Relaxed structures: TiSi

Films of TiSi with (100) faces were cut to different thicknesses. Each has the bulk's composition, and bare surfaces. The in-plane lattice was held at the bulk's, and all atoms relaxed.

The (100) surface of TiSi (Cmmm), 5.4 Å film, relaxed in PBEsol (VASP):
6
Lattice="3.7913 0 0 0 4.1077 0 0 0 16.6054" pbc="T T F"
Ti 0 1.845 6.478
Si 1.896 3.899 6.46
Si 1.896 1.845 8.303
Ti 0 3.899 8.303
Ti 0 1.845 10.128
Si 1.896 3.899 10.145

The (100) surface of TiSi (Cmmm), 7.2 Å film, relaxed in PBEsol (VASP):
8
Lattice="3.7913 0 0 0 4.1077 0 0 0 18.4081" pbc="T T F"
Ti 0 1.845 6.469
Si 1.896 3.899 6.482
Si 1.896 1.845 8.229
Ti 0 3.899 8.354
Ti 0 1.845 10.054
Si 1.896 3.899 10.179
Si 1.896 1.845 11.927
Ti 0 3.899 11.939

The (100) surface of TiSi (Cmmm), 9.0 Å film, relaxed in PBEsol (VASP):
10
Lattice="3.7913 0 0 0 4.1077 0 0 0 20.2108" pbc="T T F"
Ti 0 1.845 6.448
Si 1.896 3.899 6.463
Si 1.896 1.845 8.232
Ti 0 3.899 8.343
Ti 0 1.845 10.105
Si 1.896 3.899 10.105
Ti 0 3.899 11.868
Si 1.896 1.845 11.979
Si 1.896 3.899 13.747
Ti 0 1.845 13.762

The (100) surface of TiSi (Cmmm), 10.8 Å film, relaxed in PBEsol (VASP):
12
Lattice="3.7913 0 0 0 4.1077 0 0 0 22.0135" pbc="T T F"
Ti 0 1.845 6.457
Si 1.896 3.899 6.461
Si 1.896 1.845 8.218
Ti 0 3.899 8.327
Ti 0 1.845 10.088
Si 1.896 3.899 10.112
Si 1.896 1.845 11.902
Ti 0 3.899 11.925
Ti 0 1.845 13.686
Si 1.896 3.899 13.795
Si 1.896 1.845 15.552
Ti 0 3.899 15.557
